Relaxed structures: Ge3N4

In Ge3N4, every Ge atom was replaced by Zr, Sn or Hf. Each began in the structure of Ge3N4, and the atoms and the lattice relaxed within its symmetry.

Ge3N4 (Fd-3m), relaxed in SCAN (VASP):
{"group": "Fd-3m", "origin": 2, "cell": {"a": 8.224}, "sites": [["Ge", "8b", 0.125, 0.125, 0.625], ["Ge", "16c", 0, 0, 0], ["N", "32e", 0.008, 0.008, 0.2419]]}

Zr3N4 (Fd-3m), relaxed in SCAN (VASP):
{"group": "Fd-3m", "origin": 2, "cell": {"a": 9.132}, "sites": [["N", "32e", 0.0079, 0.0079, 0.2421], ["Zr", "8b", 0.125, 0.125, 0.625], ["Zr", "16c", 0, 0, 0]]}

Sn3N4 (Fd-3m), relaxed in SCAN (VASP):
{"group": "Fd-3m", "origin": 2, "cell": {"a": 9.034}, "sites": [["N", "32e", 0.009, 0.009, 0.241], ["Sn", "8b", 0.125, 0.125, 0.625], ["Sn", "16c", 0, 0, 0]]}

Hf3N4 (Fd-3m), relaxed in PBEsol (VASP):
{"group": "Fd-3m", "origin": 2, "cell": {"a": 8.984}, "sites": [["Hf", "8b", 0.125, 0.125, 0.625], ["Hf", "16c", 0, 0, 0], ["N", "32e", 0.0078, 0.0078, 0.2422]]}

Hf3N4 (Fd-3m), relaxed in SCAN (VASP):
{"group": "Fd-3m", "origin": 2, "cell": {"a": 8.98}, "sites": [["Hf", "8b", 0.125, 0.125, 0.625], ["Hf", "16c", 0, 0, 0], ["N", "32e", 0.0077, 0.0077, 0.2423]]}
